Computed properties of Hf6NiPt (Pm-3)

Hf6NiPt was built from Ta3Pt (Pm-3n) by replacing 50% of the Pt by Ni in an ordered pattern, then replacing Ta by Hf.

We optimised the atoms and lattice with plane-wave r2SCAN in our DFT code, keeping the symmetry. For comparison we relaxed it with the hybrid HSE06 (our DFT code), PBEsol (our DFT code) and the machine-learned potential PET-OMat-S.

Computing times, on virtual CPUs of a shared AMD EPYC server
Method | k-points | One run
r2SCAN (our DFT code) | 8×8×8 | 66 s on 1 CPU
r2SCAN (VASP) | 8×8×8 | not given
PBEsol (our DFT code) | 8×8×8 | 40 s on 1 CPU
LAK (VASP) | 8×8×8 | not given
MS1 (VASP) | 8×8×8 | not given
HSE06 (our DFT code) | 7×7×7 | 32 s on 12 CPUs
PET-OMat-S | n/a | under 1 s on 1 CPU
PBEsol+DMFT (w2dynamics) | 8×8×8 | not given
One run is the wall time to compute the 8-atom cell from scratch, at fixed geometry with those k-points, plus any analysis of its bands, orbitals and charges, which differs between methods. DMFT's k-points and times are for primitive cells, which can have fewer atoms, and one run covers its bands and all the iterations of its loop.

The properties listed below are for a state with no moment on Ni. HSE06 tends to make a metal's bands too wide and its moments too large, so a GGA is often nearer to measurement. The density of states is a broadened average over interpolated bands, and can be 20% or more from the value at the Fermi level itself.

Cubic, Pm-3 (No. 200), with a = 5.350 Å
Hf 6f (0, 1/2, 0.249)
Ni 1a (0, 0, 0)
Pt 1b (1/2, 1/2, 1/2)

At 0 K, r2SCAN finds no imaginary vibration at the zone centre, though PET-OMat-S finds a vibration that is very soft or unstable.

Property | r2SCAN | HSE06 | PBEsol | PET-OMat-S
Formation energy (eV/atom) | −0.276 | −0.232 | −0.292 | −0.272
Volume per atom (Å³) | 19.14 | 19.38 | 18.68 | 19.47
Bulk modulus (GPa) | n/a | 135 | 142 | 123
Density of states at E_F (states/eV per atom) | 1.09 | 0.85 | 1.13 | n/a
Shear modulus (GPa) | n/a | 18 | n/a | 27
Highest phonon at Γ (cm⁻¹) | 204 | 202 | 210 | 206

It has no band gap in r2SCAN, and the states at the Fermi level are mainly Hf d. It has none in HSE06 either. The hybrid M06-SX in the program VASP has no result, as it failed a test of convergence. Dynamical mean-field theory (PBEsol+DMFT in w2dynamics; U = 8.5 eV and J = 0.93 eV on Ni d) describes the paramagnet at 600 K. Such results depend on U and J. The paramagnet is a Fermi liquid. It has a mass enhancement of 1.0 and no large unscreened d moment.